Relaxed structures: In6AlP6Sb

One point defect at a time was put into In6AlP6Sb: P vacancy (site 4 of 6); Sb-on-P antisite (site 6 of 6); In vacancy (site 3 of 6). The perfect cell has 42 atoms. Its lattice was held, and the atoms relaxed.

In6AlP6Sb (R3m), relaxed in r2SCAN:
{"group": "R3m", "cell": {"a": 4.192, "c": 72.252}, "sites": [["Al", "3a", 0, 0, 0.86], ["In", "3a", 0, 0, 0.149], ["In", "3a", 0, 0, 0.2847], ["In", "3a", 0, 0, 0.4258], ["In", "3a", 0, 0, 0.571], ["In", "3a", 0, 0, 0.7121], ["In", "3a", 0, 0, 0.9984], ["P", "3a", 0, 0, 0.0338], ["P", "3a", 0, 0, 0.1843], ["P", "3a", 0, 0, 0.32], ["P", "3a", 0, 0, 0.6063], ["P", "3a", 0, 0, 0.7476], ["P", "3a", 0, 0, 0.8926], ["Sb", "3a", 0, 0, 0.4649]]}

A neutral P vacancy (site 4 of 6) in In6AlP6Sb (R3m), 42-atom cell, relaxed in r2SCAN:
41
Lattice="-6.2881 -3.6305 0 6.2881 -3.6305 0 2.096 1.2102 24.0838" pbc="T T T"
In -2.096 -3.63 0.169
In 2.096 -3.631 0.169
In -0.001 -0.001 0.196
P -4.184 -2.415 1.032
P 0 -2.432 1.032
P 4.182 -2.415 1.032
In -4.184 -2.416 3.623
In 0 -2.429 3.624
In 4.185 -2.416 3.624
P 0 -4.873 4.484
P -2.068 -1.194 4.486
P 2.068 -1.194 4.484
In 0.002 -5.097 7.086
In -1.873 -1.082 7.089
In 1.875 -1.08 7.086
P -2.094 -3.631 7.683
P 2.097 -3.629 7.683
Al -0.002 -0.001 9.823
Al -2.096 -3.631 10.011
Al 2.096 -3.631 10.011
P -4.217 -2.434 10.656
P -0.001 -2.393 10.656
P 4.215 -2.434 10.656
In -4.227 -2.44 13.214
In 0.001 -2.38 13.213
In 4.228 -2.44 13.213
Sb 0 -4.812 14.512
Sb -2.12 -1.224 14.511
Sb 2.121 -1.225 14.512
In -0.001 -4.837 17.365
In -2.099 -1.212 17.365
In 2.098 -1.213 17.365
P -2.098 -3.63 18.229
P 2.095 -3.632 18.229
P 0 0 18.219
In -2.099 -3.629 20.819
In 2.096 -3.634 20.819
In 0.003 0.002 20.812
P -4.193 -2.421 21.684
P 0 -2.419 21.666
P 4.193 -2.421 21.666

A neutral P vacancy (site 4 of 6) in In6AlP6Sb (R3m), 42-atom cell, relaxed in PBEsol (doubtful: it relaxed to a cell whose proportions differ from the given one's by over 8%):
41
Lattice="-6.2591 -3.6137 0 6.2591 -3.6137 0 2.0864 1.2046 23.9732" pbc="T T T"
In -2.087 -3.613 0.175
In 2.087 -3.614 0.175
In -0.001 -0.001 0.208
P -4.163 -2.404 1.039
P 0 -2.422 1.039
P 4.162 -2.403 1.039
In -4.165 -2.405 3.616
In 0 -2.417 3.616
In 4.166 -2.405 3.616
P 0 -4.852 4.478
P -2.058 -1.188 4.48
P 2.057 -1.188 4.478
In 0.003 -5.093 7.064
In -1.847 -1.067 7.068
In 1.85 -1.064 7.064
P -2.084 -3.614 7.63
P 2.088 -3.612 7.63
Al -0.002 -0.001 9.716
Al -2.087 -3.614 9.959
Al 2.086 -3.614 9.959
P -4.203 -2.426 10.583
P -0.001 -2.376 10.582
P 4.201 -2.427 10.582
In -4.221 -2.437 13.127
In 0.001 -2.353 13.126
In 4.222 -2.437 13.126
Sb 0 -4.776 14.445
Sb -2.122 -1.225 14.444
Sb 2.123 -1.226 14.445
In -0.002 -4.814 17.296
In -2.09 -1.207 17.295
In 2.089 -1.208 17.296
P 0 0 18.138
P -2.089 -3.613 18.152
P 2.086 -3.616 18.152
In -2.09 -3.611 20.732
In 2.087 -3.618 20.732
In 0.004 0.002 20.723
P -4.174 -2.41 21.596
P 0 -2.407 21.574
P 4.174 -2.41 21.574

A neutral Sb-on-P antisite (site 6 of 6) in In6AlP6Sb (R3m), 42-atom cell, relaxed in r2SCAN:
42
Lattice="-6.2881 -3.6305 0 6.2881 -3.6305 0 2.096 1.2102 24.0838" pbc="T T T"
In 0 -7.092 0.034
In -2.242 -3.715 0.035
In 2.242 -3.715 0.034
P -4.192 -2.42 0.976
Sb 0 -2.42 0.959
P 4.192 -2.421 0.976
In -4.192 -2.42 3.543
In 4.192 -2.42 3.543
In 0 -2.42 3.712
P 0 -4.869 4.427
P 4.167 -4.827 4.427
P 2.12 -1.196 4.426
In 0 -4.861 6.969
In 4.174 -4.83 6.969
In 2.114 -1.2 6.968
P -2.084 -3.623 7.802
P 2.084 -3.623 7.802
P 0 -0.015 7.802
Al -2.092 -3.628 10.149
Al 2.093 -3.628 10.149
Al 0 -0.004 10.149
P 2.096 -6.049 10.783
P -0.001 -2.421 10.796
P 4.194 -2.421 10.783
In 2.096 -6.044 13.322
In -0.005 -2.423 13.334
In 4.198 -2.423 13.322
Sb 0 -4.844 14.573
Sb 4.189 -4.839 14.573
Sb 2.099 -1.209 14.551
In 0 -4.842 17.383
In 4.191 -4.84 17.383
In 2.096 -1.21 17.353
P -2.104 -3.635 18.196
P 2.095 -3.621 18.196
P 0.008 -0.005 18.196
In -2.106 -3.636 20.75
In 2.096 -3.618 20.75
In 0.011 -0.006 20.75
P 2.096 -6.027 21.575
P -0.02 -2.432 21.576
P 4.212 -2.432 21.575

A neutral Sb-on-P antisite (site 6 of 6) in In6AlP6Sb (R3m), 42-atom cell, relaxed in PBEsol (doubtful: it relaxed to a cell whose proportions differ from the given one's by over 8%):
42
Lattice="-6.2591 -3.6137 0 6.2591 -3.6137 0 2.0864 1.2046 23.9732" pbc="T T T"
In 0 -7.057 0.034
In -2.234 -3.699 0.035
In 2.234 -3.699 0.034
P -4.173 -2.409 0.974
Sb 0 -2.409 0.954
P 4.173 -2.409 0.974
In -4.173 -2.409 3.527
In 4.173 -2.409 3.527
In 0 -2.409 3.697
P 0 -4.847 4.405
P 4.148 -4.804 4.405
P 2.111 -1.191 4.404
In 0 -4.84 6.937
In 4.154 -4.808 6.937
In 2.105 -1.194 6.935
P -2.074 -3.606 7.763
P 2.073 -3.605 7.763
P 0.001 -0.016 7.763
Al -2.082 -3.611 10.108
Al 2.083 -3.611 10.108
Al 0.001 -0.004 10.108
P 2.087 -6.021 10.726
P -0.001 -2.41 10.741
P 4.175 -2.41 10.726
In 2.087 -6.015 13.253
In -0.006 -2.413 13.266
In 4.179 -2.413 13.253
Sb 0 -4.822 14.511
Sb 4.169 -4.817 14.511
Sb 2.089 -1.203 14.486
In 0 -4.819 17.309
In 4.172 -4.818 17.309
In 2.087 -1.204 17.275
P -2.095 -3.619 18.114
P 2.085 -3.603 18.114
P 0.008 -0.006 18.114
In -2.097 -3.62 20.657
In 2.086 -3.601 20.657
In 0.011 -0.006 20.657
P 2.086 -6 21.476
P -0.02 -2.421 21.477
P 4.192 -2.421 21.476

A neutral In vacancy (site 3 of 6) in In6AlP6Sb (R3m), 42-atom cell, spin-polarized, relaxed in r2SCAN:
41
Lattice="-6.2881 -3.6305 0 6.2881 -3.6305 0 2.096 1.2102 24.0838" pbc="T T T"
In -2.097 -3.626 0.053
In 2.092 -3.633 0.053
In 0.003 -0.003 0.053
P 2.094 -6.051 0.902
P -0.001 -2.422 0.902
P 4.192 -2.42 0.89
In 2.092 -6.049 3.48
In -0.001 -2.424 3.48
In 4.195 -2.419 3.472
P -0.002 -4.842 4.336
P 4.192 -4.84 4.317
P 2.097 -1.211 4.317
In -0.002 -4.842 6.918
In -2.096 -1.21 6.89
In 2.096 -1.21 6.89
P -2.107 -3.624 7.746
P 2.105 -3.625 7.743
P 0 -0.012 7.746
Al -2.09 -3.635 10.123
Al 2.088 -3.635 10.119
Al 6.287 -3.623 10.123
P 2.074 -6.038 10.785
P 0 -2.446 10.785
P 4.211 -2.409 10.785
In 1.61 -5.747 13.367
In 0.02 -2.993 13.367
In 4.671 -2.144 13.372
Sb -2.083 -1.222 14.325
Sb 2.092 -1.192 14.325
Sb -0.002 -4.842 17.033
In -2.096 -1.212 17.146
In 2.095 -1.209 17.146
P -2.042 -3.663 18.129
P 2.04 -3.663 18.125
P 6.287 -3.567 18.129
In -2.075 -3.643 20.714
In 2.075 -3.643 20.712
In 6.288 -3.606 20.714
P -4.178 -2.429 21.555
P 0 -2.404 21.555
P 4.178 -2.429 21.555

A neutral In vacancy (site 3 of 6) in In6AlP6Sb (R3m), 42-atom cell, spin-polarized, relaxed in PBEsol (doubtful: it relaxed to a cell whose proportions differ from the given one's by over 8%):
41
Lattice="-6.2591 -3.6137 0 6.2591 -3.6137 0 2.0864 1.2046 23.9732" pbc="T T T"
In -2.088 -3.609 0.046
In 2.082 -3.616 0.046
In 0.004 -0.004 0.046
P 2.084 -6.023 0.897
P -0.001 -2.411 0.897
P 4.173 -2.409 0.882
In 2.082 -6.021 3.464
In 0 -2.414 3.464
In 4.176 -2.407 3.454
P -0.002 -4.819 4.323
P 4.172 -4.817 4.3
P 2.087 -1.205 4.3
In -0.001 -4.819 6.896
In -2.086 -1.204 6.862
In 2.087 -1.205 6.862
P -2.098 -3.607 7.72
P 2.097 -3.608 7.717
P 0 -0.013 7.72
Al -2.08 -3.618 10.096
Al 2.08 -3.617 10.092
Al 6.259 -3.606 10.096
P 2.065 -6.01 10.752
P 0.001 -2.434 10.752
P 4.193 -2.398 10.754
In 1.593 -5.716 13.321
In 0.019 -2.99 13.321
In 4.663 -2.126 13.328
Sb -2.073 -1.216 14.253
Sb 2.083 -1.188 14.253
Sb -0.004 -4.821 16.903
In -2.087 -1.207 17.062
In 2.084 -1.204 17.062
P -2.032 -3.648 18.03
P 2.027 -3.648 18.026
P 6.256 -3.549 18.03
In -2.062 -3.629 20.605
In 2.062 -3.628 20.603
In 6.258 -3.586 20.605
P -4.156 -2.419 21.447
P -0.001 -2.39 21.447
P 4.155 -2.419 21.448
